Crystal record: HfAg5Sn2 (Pmm2)

This crystal was built from ZrAg5Sn2 (Pmm2; itself made from Ag3Sn by substitution) by replacing Zr by Hf.

How was it computed?
r2SCAN: meta-GGA DFT (VASP), gave the structure
PBEsol: plane-wave DFT (VASP), relaxed for itself
MACE-MPA-0: machine-learned potential, relaxed for itself

Computing times, on virtual CPUs of a shared Intel Xeon server
Method | k-points | One run
r2SCAN (VASP) | 7×6×7 | 4.4 min on 2 CPUs
PBEsol (VASP) | 7×6×7 | 2.5 min on 1 CPU
LAK (VASP) | 7×6×7 | 6.7 min on 2 CPUs
MACE-MPA-0 | n/a | under 1 s on 1 CPU
One run is the wall time to compute the 8-atom cell from scratch, at fixed geometry with those k-points, plus any analysis of its bands, orbitals and charges, which differs between methods.

The density of states is a broadened average over interpolated bands, and can be 20% or more from the value at the Fermi level itself.

Where are the atoms?
The crystal is orthorhombic, Pmm2 (No. 25), with a = 4.707 Å, b = 5.891 Å, c = 5.612 Å. Its sites are Hf 1b (0, 1/2, 0.634); Ag 1c (1/2, 0, 0.352), 2g (0, 0.247, 0.154), 2h (1/2, 0.257, 0.849); Sn 1a (0, 0, 0.693), 1d (1/2, 1/2, 0.316).

What is known of its stability?
At 0 K, MACE-MPA-0 finds a vibration that is very soft or unstable. In r2SCAN it is unstable against its elements.

What does the calculation predict?
Property | Method and value
Formation energy (eV/atom) | r2SCAN gives 0.028, PBEsol gives −0.043, MACE-MPA-0 gives −0.029
Volume per atom (Å³) | r2SCAN gives 19.45, PBEsol gives 18.69, MACE-MPA-0 gives 19.67
Bulk modulus (GPa) | MACE-MPA-0 gives 80
Density of states at E_F (states/eV per atom) | r2SCAN gives 0.38, PBEsol gives 0.43

It has no band gap in r2SCAN.